Relaxed structures: MgGd3AlS7

One point defect at a time was put into MgGd3AlS7: Mg-on-Gd antisite; Al interstitial; S interstitial. The perfect cell has 24 atoms. Its lattice was held, and the atoms relaxed.

MgGd3AlS7 (P63), spin-polarized, relaxed in PBEsol:
{"group": "P6_3", "cell": {"a": 9.644, "c": 6.082}, "sites": [["Al", "2b", "1/3", "2/3", 0.4233], ["Gd", "6c", 0.1523, 0.379, 0.0014], ["Mg", "2a", 0, 0, 0.3172], ["S", "2b", "1/3", "2/3", 0.7901], ["S", "6c", 0.0901, 0.5701, 0.2693], ["S", "6c", 0.1032, 0.2454, 0.5757]]}

MgGd3AlS7 (P63), spin-polarized, relaxed in r2SCAN:
{"group": "P6_3", "cell": {"a": 9.781, "c": 6.17}, "sites": [["Al", "2b", "1/3", "2/3", 0.4208], ["Gd", "6c", 0.1514, 0.38, 0.998], ["Mg", "2a", 0, 0, 0.3223], ["S", "2b", "1/3", "2/3", 0.783], ["S", "6c", 0.0945, 0.5733, 0.2676], ["S", "6c", 0.1025, 0.2413, 0.5823]]}

A neutral Mg-on-Gd antisite in MgGd3AlS7 (P63), 24-atom cell, spin-polarized, relaxed in PBEsol:
24
Lattice="0 0 6.0822 9.6443 0 0 -4.8222 8.3522 0" pbc="T T T"
Gd 2.27 6.502 0.002
Gd -1.869 7.025 0.025
S 7.813 0.924 0.463
S 1.791 1.142 0.521
S 5.014 6.336 0.47
S -1.753 4.667 1.601
S 0.282 7.543 1.671
S 4.825 2.751 1.753
S 1.999 4.445 1.815
Mg 0.029 0.07 1.943
Al 0.111 5.465 2.582
Gd 6.751 1.306 3.014
Gd 5.003 5.201 2.983
Gd 2.555 1.855 3.068
S -0.174 2.077 3.537
S 3.151 7.229 3.542
S -2.981 7.439 3.526
S 6.558 3.635 4.59
S 4.603 0.707 4.666
S 3.114 4.002 4.743
S 0.038 5.454 4.84
Mg 0.06 0.108 5.031
Al 4.767 2.738 5.608
Mg -0.912 3.253 5.758

A neutral Mg-on-Gd antisite in MgGd3AlS7 (P63), 24-atom cell, spin-polarized, relaxed in r2SCAN:
24
Lattice="0 0 6.1702 9.7808 0 0 -4.8904 8.4704 0" pbc="T T T"
Gd -1.876 7.134 0.01
S 7.966 0.929 0.493
S 5.075 6.457 0.519
S 1.809 1.117 0.581
S -1.752 4.752 1.596
S 4.897 2.807 1.739
S 0.296 7.623 1.679
S 1.924 4.508 1.842
Mg 0.032 0.074 2.001
Al 0.069 5.575 2.62
Gd 6.826 1.304 3.023
Gd 5.146 5.277 3.029
Gd 2.595 1.905 3.104
S -0.171 2.059 3.637
S 3.216 7.326 3.601
S -3.049 7.556 3.627
S 4.662 0.76 4.724
S 6.643 3.642 4.651
S 3.228 4.059 4.785
S 0.024 5.531 4.87
Mg 0.067 0.112 5.145
Al 4.842 2.778 5.682
Mg -0.978 3.318 5.794
Gd 2.303 6.575 6.15

A neutral Al interstitial in MgGd3AlS7 (P63), 24-atom cell, spin-polarized, relaxed in PBEsol:
25
Lattice="0 0 6.0822 9.6443 0 0 -4.8222 8.3522 0" pbc="T T T"
Gd -0.515 3.093 0.148
Gd 2.271 6.521 0.089
S 7.697 0.807 0.384
S 1.636 1.21 0.379
S 5 6.342 0.426
S -1.957 4.833 1.64
S 0.147 7.724 1.628
S 4.866 2.802 1.757
S 1.532 4.372 1.811
Mg 4.792 8.338 1.861
Al -0.168 5.751 2.541
Gd 2.702 1.637 2.912
Gd 6.722 1.222 3.043
Gd 5.252 5.215 2.981
S -0.279 1.984 3.326
S 3.119 7.12 3.455
S -2.965 7.467 3.476
Al 1.337 3.818 4.163
S 4.607 0.694 4.706
S 6.761 3.578 4.661
S 3.499 4.163 4.751
S -0.027 5.609 4.795
Mg 9.602 0.013 4.9
Al 4.972 2.683 5.639
Gd -1.981 7.113 6.064

A neutral Al interstitial in MgGd3AlS7 (P63), 24-atom cell, spin-polarized, relaxed in r2SCAN:
25
Lattice="0 0 6.1702 9.7808 0 0 -4.8904 8.4704 0" pbc="T T T"
Gd -0.542 3.164 0.108
Gd 2.328 6.594 0.078
S 7.82 0.793 0.419
S 1.593 1.176 0.384
S 5.077 6.477 0.504
S 0.2 7.754 1.645
S 4.955 2.848 1.731
S -1.935 4.974 1.667
S 1.563 4.429 1.851
Mg 4.831 8.469 1.92
Al -0.103 5.787 2.603
Gd 2.745 1.601 2.8
Gd 5.337 5.287 3.009
Gd 6.793 1.234 3.068
S -0.338 1.978 3.393
S 3.169 7.261 3.555
S -3.06 7.577 3.58
Al 1.431 3.653 4.27
S 6.813 3.614 4.712
S 4.621 0.811 4.755
S 0.004 5.703 4.848
S 3.547 4.332 4.862
Mg 9.724 0.025 4.99
Al 4.984 2.802 5.688
Gd -1.967 7.236 6.131

A neutral S interstitial in MgGd3AlS7 (P63), 24-atom cell, spin-polarized, relaxed in PBEsol:
25
Lattice="0 0 6.0822 9.6443 0 0 -4.8222 8.3522 0" pbc="T T T"
S 7.715 0.959 0.426
S 1.586 1.066 0.441
S 4.898 6.348 0.463
S 1.557 4.527 1.467
S -1.932 4.752 1.612
S 0.015 7.735 1.682
S 4.852 2.794 1.8
Mg 4.716 8.348 1.903
Al -0.075 5.63 2.525
Gd 2.755 1.408 2.79
Gd 5.153 5.209 2.951
Gd 6.748 1.311 3.056
S -0.239 1.971 3.398
S 3.043 7.163 3.455
S -3.043 7.372 3.524
S 1.865 3.289 4.325
S 6.75 3.668 4.634
S 4.626 0.779 4.74
S -0.11 5.713 4.751
Mg 9.56 0.005 4.928
S 3.486 4.358 5.022
Al 5 2.77 5.675
Gd -0.327 3.235 5.983
Gd 2.07 6.698 6.071
Gd -2.049 7 6.078

A neutral S interstitial in MgGd3AlS7 (P63), 24-atom cell, spin-polarized, relaxed in r2SCAN:
25
Lattice="0 0 6.1702 9.7808 0 0 -4.8904 8.4704 0" pbc="T T T"
S 7.859 0.957 0.468
S 1.597 1.051 0.493
S 4.954 6.47 0.508
S 1.538 4.631 1.473
S -1.934 4.834 1.627
S -0.001 7.818 1.697
S 4.913 2.834 1.789
Mg 9.667 0.003 1.958
Al -0.086 5.72 2.543
Gd 2.823 1.396 2.837
Gd 5.242 5.273 2.972
Gd 6.844 1.342 3.083
S -0.261 1.958 3.489
S 3.102 7.296 3.541
S -3.128 7.488 3.615
S 1.936 3.317 4.375
S 6.819 3.705 4.708
S 4.713 0.832 4.81
S -0.116 5.798 4.773
Mg 9.688 0.006 5.034
S 3.552 4.389 5.057
Al 5.064 2.822 5.748
Gd -0.317 3.295 6.03
Gd 2.09 6.79 6.133
Gd -2.08 7.085 6.15
